Relaxed structures: MgZn3S4

Films of MgZn3S4 with (010) faces were cut to different thicknesses. Each has the bulk's composition, and bare surfaces. Indices refer to the conventional cell of the ordered crystal (Cm). On the hexagonal axes of the simpler crystal in which Mg and Zn aren't told apart, (010) is of the type {11-20}. The in-plane lattice was held at the bulk's, and all atoms relaxed.

MgZn3S4 (Cm), relaxed in HSE06:
{"group": "Cm", "cell": {"a": 14.34, "b": 3.879, "c": 6.723, "beta": 117.91}, "sites": [["Mg", "2a", 0.2506, 0, 0.9189], ["S", "2a", 0.0583, 0, 0.7266], ["S", "2a", 0.0626, 0.5, 0.2276], ["S", "2a", 0.3118, 0, 0.6378], ["S", "2a", 0.3167, 0.5, 0.1573], ["Zn", "2a", 0.0022, 0, 0.3363], ["Zn", "2a", 0.25, 0.5, 0.415], ["Zn", "2a", 0.4977, 0, 0.8305]]}

The (010) surface of MgZn3S4 (Cm), 3.8 Å film, relaxed in HSE06:
16
Lattice="12.6703 0.004 0 -0.0074 6.722 0 0 0 14.9175" pbc="T T F"
S 5.488 1.136 6.209
S 2.134 5.535 6.336
S 8.647 5.638 6.356
S 11.76 1.142 6.609
Zn 6.485 5.965 6.94
Mg 3.285 0.77 7.004
Zn 9.591 0.792 7.194
Zn 0.094 5.924 7.242
Zn 6.433 2.565 7.676
Zn 3.252 4.151 7.723
Mg 9.616 4.133 7.914
Zn 0.154 2.602 7.977
S 5.421 4.501 8.309
S 8.473 2.176 8.582
S 2.316 2.275 8.561
S 11.819 4.499 8.708

The (010) surface of MgZn3S4 (Cm), 3.8 Å film, relaxed in PBEsol:
16
Lattice="12.5688 0 0 -0.0095 6.649 0 0 0 14.9175" pbc="T T F"
S 5.454 1.119 6.178
S 2.093 5.47 6.324
S 8.58 5.596 6.324
S 11.662 1.12 6.64
Zn 6.438 5.896 6.93
Mg 3.266 0.759 7.034
Zn 9.507 0.784 7.222
Zn 0.094 5.851 7.275
Zn 6.383 2.526 7.642
Zn 3.218 4.108 7.696
Mg 9.546 4.084 7.884
Zn 0.158 2.571 7.988
S 5.373 4.445 8.277
S 8.382 2.146 8.593
S 2.3 2.272 8.593
S 11.734 4.443 8.739

The (010) surface of MgZn3S4 (Cm), 3.8 Å film, relaxed in r2SCAN:
16
Lattice="12.629 0.0018 0 -0.0086 6.6852 0 0 0 14.9175" pbc="T T F"
S 5.478 1.129 6.194
S 2.11 5.498 6.335
S 8.621 5.614 6.352
S 11.718 1.133 6.638
Zn 6.469 5.934 6.931
Mg 3.278 0.763 7.006
Zn 9.557 0.787 7.209
Zn 0.094 5.889 7.261
Zn 6.412 2.548 7.656
Zn 3.238 4.128 7.708
Mg 9.588 4.106 7.911
Zn 0.159 2.59 7.986
S 5.399 4.475 8.28
S 8.429 2.157 8.583
S 2.311 2.27 8.566
S 11.788 4.473 8.724

The (010) surface of MgZn3S4 (Cm), 5.8 Å film, relaxed in HSE06:
24
Lattice="12.6703 0.004 0 -0.0074 6.722 0 0 0 16.8349" pbc="T T F"
S 8.633 5.523 6.334
S 11.838 1.176 6.424
S 5.571 1.26 6.383
S 2.305 5.454 6.383
Mg 3.263 0.878 6.703
Zn 9.652 0.75 6.831
Zn 6.485 5.976 6.847
Zn 0.151 5.902 6.853
S 8.629 2.123 8.417
Zn 6.205 2.238 8.417
Zn 12.547 2.222 8.417
S 2.272 2.266 8.417
Zn 3.032 4.53 8.417
S 5.473 4.545 8.417
Mg 9.345 4.457 8.417
S 11.826 4.493 8.417
Zn 9.652 0.75 10.004
Zn 0.151 5.902 9.982
Zn 6.485 5.976 9.988
Mg 3.263 0.878 10.132
S 11.838 1.176 10.411
S 5.571 1.26 10.452
S 2.305 5.454 10.452
S 8.633 5.523 10.501

The (010) surface of MgZn3S4 (Cm), 5.8 Å film, relaxed in PBEsol:
24
Lattice="12.5688 0 0 -0.0095 6.649 0 0 0 16.8349" pbc="T T F"
S 8.549 5.464 6.325
S 11.741 1.157 6.441
S 5.547 1.267 6.386
S 2.278 5.365 6.389
Mg 3.24 0.863 6.717
Zn 9.581 0.721 6.876
Zn 0.16 5.846 6.902
Zn 6.436 5.931 6.896
S 8.545 2.092 8.417
Zn 6.151 2.203 8.417
Zn 12.447 2.181 8.417
S 2.239 2.259 8.417
Mg 9.256 4.421 8.417
S 11.731 4.422 8.417
Zn 3.006 4.493 8.417
S 5.418 4.489 8.417
Zn 0.16 5.846 9.933
Zn 6.436 5.931 9.939
Zn 9.581 0.721 9.959
Mg 3.24 0.863 10.118
S 11.741 1.157 10.394
S 5.547 1.267 10.449
S 2.278 5.365 10.446
S 8.549 5.464 10.51

The (010) surface of MgZn3S4 (Cm), 5.8 Å film, relaxed in r2SCAN:
24
Lattice="12.629 0.0018 0 -0.0086 6.6852 0 0 0 16.8349" pbc="T T F"
S 8.596 5.496 6.336
S 11.796 1.161 6.437
S 5.562 1.26 6.389
S 2.29 5.415 6.39
Mg 3.251 0.88 6.697
Zn 9.624 0.735 6.856
Zn 0.155 5.872 6.88
Zn 6.466 5.953 6.875
S 8.594 2.106 8.417
Zn 6.186 2.222 8.417
Zn 12.511 2.2 8.417
S 2.259 2.26 8.417
Mg 9.314 4.432 8.417
Zn 3.022 4.51 8.417
S 5.449 4.516 8.417
S 11.789 4.454 8.417
Zn 9.624 0.735 9.979
Zn 0.155 5.872 9.955
Zn 6.466 5.953 9.96
Mg 3.251 0.88 10.138
S 11.796 1.161 10.398
S 5.562 1.26 10.446
S 2.29 5.415 10.445
S 8.596 5.496 10.498

The (010) surface of MgZn3S4 (Cm), 7.7 Å film, relaxed in HSE06:
32
Lattice="12.6703 0.004 0 -0.0074 6.722 0 0 0 18.7524" pbc="T T F"
S 5.583 1.219 6.314
S 2.29 5.459 6.35
S 8.655 5.587 6.262
S 11.849 1.164 6.459
Mg 3.307 0.828 6.801
Zn 9.669 0.77 6.917
Zn 6.519 5.969 6.881
Zn 0.179 5.918 6.977
Zn 6.263 2.251 8.262
Zn 3.08 4.475 8.286
Mg 9.396 4.475 8.26
S 8.644 2.166 8.447
S 2.287 2.256 8.444
Zn 12.583 2.258 8.366
S 5.489 4.512 8.377
S 11.845 4.504 8.493
S 5.513 1.141 10.259
S 2.305 5.525 10.306
S 8.618 5.619 10.309
S 11.828 1.153 10.375
Zn 6.244 5.617 10.387
Mg 3.065 1.112 10.492
Zn 9.419 1.116 10.466
Zn 12.594 5.614 10.491
Zn 6.517 2.559 11.776
Zn 3.33 4.129 11.835
Zn 0.187 2.606 11.871
Mg 9.639 4.191 11.952
S 5.51 4.523 12.294
S 8.629 2.1 12.402
S 11.915 4.582 12.438
S 2.323 2.224 12.49

The (010) surface of MgZn3S4 (Cm), 7.7 Å film, relaxed in PBEsol:
32
Lattice="12.5688 0 0 -0.0095 6.649 0 0 0 18.7524" pbc="T T F"
S 8.573 5.538 6.243
S 5.56 1.223 6.323
S 2.261 5.371 6.371
S 11.753 1.148 6.508
Mg 3.295 0.802 6.857
Zn 6.471 5.92 6.922
Zn 9.594 0.744 6.968
Zn 0.191 5.863 7.043
Mg 9.31 4.434 8.243
Zn 6.212 2.217 8.274
Zn 3.055 4.431 8.302
Zn 12.479 2.222 8.404
S 5.437 4.456 8.372
S 8.564 2.133 8.461
S 2.252 2.247 8.469
S 11.749 4.443 8.517
S 5.47 1.119 10.235
S 2.275 5.458 10.291
Zn 6.19 5.547 10.348
S 8.532 5.571 10.283
S 11.727 1.131 10.381
Mg 3.031 1.11 10.509
Zn 9.344 1.106 10.45
Zn 12.492 5.541 10.478
Zn 6.48 2.539 11.71
Zn 0.192 2.595 11.83
Zn 3.305 4.068 11.784
Mg 9.575 4.126 11.896
S 5.464 4.473 12.244
S 8.551 2.047 12.381
S 11.839 4.547 12.429
S 2.293 2.214 12.51

The (010) surface of MgZn3S4 (Cm), 7.7 Å film, relaxed in r2SCAN:
32
Lattice="12.629 0.0018 0 -0.0086 6.6852 0 0 0 18.7524" pbc="T T F"
S 5.576 1.218 6.323
S 8.619 5.563 6.265
S 2.274 5.418 6.363
S 11.807 1.152 6.487
Mg 3.297 0.827 6.801
Zn 9.639 0.757 6.945
Zn 6.5 5.944 6.906
Zn 0.184 5.889 7.01
Zn 6.244 2.234 8.269
Zn 3.07 4.452 8.294
Mg 9.365 4.451 8.26
S 2.273 2.249 8.448
Zn 12.544 2.239 8.384
S 5.466 4.483 8.374
S 8.611 2.149 8.453
S 11.808 4.471 8.503
S 5.498 1.128 10.25
S 2.292 5.491 10.299
S 8.584 5.593 10.305
S 11.785 1.141 10.378
Zn 6.225 5.581 10.368
Mg 3.055 1.108 10.493
Zn 9.389 1.111 10.459
Zn 12.554 5.577 10.484
Zn 6.503 2.547 11.743
Zn 0.19 2.601 11.846
Zn 3.32 4.099 11.807
Mg 9.607 4.17 11.951
S 5.488 4.494 12.265
S 8.593 2.076 12.389
S 11.886 4.562 12.429
S 2.309 2.219 12.487

The (010) surface of MgZn3S4 (Cm), 9.6 Å film, relaxed in HSE06:
40
Lattice="12.6703 0.004 0 -0.0074 6.722 0 0 0 20.6699" pbc="T T F"
S 2.327 5.468 6.349
S 8.662 5.551 6.279
S 5.619 1.23 6.359
S 11.855 1.162 6.422
Mg 3.325 0.853 6.727
Zn 9.679 0.748 6.872
Zn 0.198 5.92 6.911
Zn 6.535 5.965 6.896
Zn 6.271 2.242 8.34
S 2.287 2.29 8.343
Zn 3.09 4.508 8.323
Mg 9.403 4.468 8.303
S 8.654 2.158 8.397
Zn 12.587 2.242 8.352
S 5.495 4.508 8.391
S 11.857 4.488 8.41
Zn 9.455 1.094 10.335
S 11.843 1.125 10.335
Mg 3.08 1.158 10.335
S 5.532 1.164 10.335
S 2.33 5.548 10.335
Zn 6.251 5.63 10.335
S 8.618 5.61 10.335
Zn 12.631 5.597 10.335
Zn 6.271 2.242 12.33
S 8.654 2.158 12.273
Zn 12.587 2.242 12.318
S 2.287 2.29 12.326
Zn 3.09 4.508 12.346
S 5.495 4.508 12.279
S 11.857 4.488 12.26
Mg 9.403 4.468 12.367
Zn 9.679 0.748 13.797
Zn 0.198 5.92 13.759
Zn 6.535 5.965 13.774
Mg 3.325 0.853 13.943
S 11.855 1.162 14.247
S 5.619 1.23 14.31
S 2.327 5.468 14.321
S 8.662 5.551 14.391

The (010) surface of MgZn3S4 (Cm), 9.6 Å film, relaxed in PBEsol:
40
Lattice="12.5688 0 0 -0.0095 6.649 0 0 0 20.6699" pbc="T T F"
S 8.578 5.49 6.284
S 5.604 1.233 6.387
S 2.301 5.382 6.378
S 11.754 1.144 6.469
Mg 3.314 0.834 6.77
Zn 9.603 0.716 6.936
Zn 0.211 5.869 6.982
Zn 6.489 5.913 6.966
Mg 9.321 4.424 8.314
Zn 3.066 4.468 8.347
S 8.576 2.12 8.424
Zn 6.223 2.212 8.369
Zn 12.481 2.207 8.382
S 2.25 2.284 8.353
S 11.767 4.428 8.438
S 5.443 4.453 8.417
Zn 9.386 1.078 10.335
S 11.745 1.103 10.335
Mg 3.043 1.156 10.335
S 5.49 1.153 10.335
S 2.305 5.475 10.335
Zn 12.532 5.53 10.335
Zn 6.192 5.573 10.335
S 8.529 5.558 10.335
S 8.576 2.12 12.246
S 11.767 4.428 12.232
Zn 6.223 2.212 12.301
Zn 12.481 2.207 12.288
S 2.25 2.284 12.317
Zn 3.066 4.468 12.323
S 5.443 4.453 12.253
Mg 9.321 4.424 12.356
Zn 9.603 0.716 13.734
Zn 0.211 5.869 13.688
Zn 6.489 5.913 13.704
Mg 3.314 0.834 13.9
S 11.754 1.144 14.201
S 5.604 1.233 14.282
S 2.301 5.382 14.292
S 8.578 5.49 14.386

The (010) surface of MgZn3S4 (Cm), 9.6 Å film, relaxed in r2SCAN:
40
Lattice="12.629 0.0018 0 -0.0086 6.6852 0 0 0 20.6699" pbc="T T F"
S 8.623 5.524 6.288
S 5.613 1.229 6.378
S 2.312 5.43 6.368
S 11.81 1.148 6.451
Mg 3.315 0.855 6.73
Zn 9.647 0.733 6.906
Zn 0.203 5.892 6.95
Zn 6.516 5.94 6.933
S 2.272 2.285 8.348
Mg 9.373 4.442 8.309
Zn 3.08 4.487 8.335
S 8.622 2.138 8.412
Zn 6.254 2.228 8.355
Zn 12.547 2.223 8.368
S 5.472 4.481 8.404
S 11.822 4.455 8.425
Zn 9.429 1.083 10.335
S 11.802 1.111 10.335
Mg 3.069 1.156 10.335
S 5.518 1.158 10.335
S 2.319 5.511 10.335
Zn 6.23 5.6 10.335
S 8.581 5.58 10.335
Zn 12.594 5.561 10.335
S 11.822 4.455 12.245
S 8.622 2.138 12.258
Zn 6.254 2.228 12.315
Zn 12.547 2.223 12.302
S 2.272 2.285 12.322
Zn 3.08 4.487 12.335
S 5.472 4.481 12.266
Mg 9.373 4.442 12.361
Zn 0.203 5.892 13.72
Zn 6.516 5.94 13.737
Zn 9.647 0.733 13.764
Mg 3.315 0.855 13.94
S 11.81 1.148 14.219
S 5.613 1.229 14.292
S 2.312 5.43 14.302
S 8.623 5.524 14.382
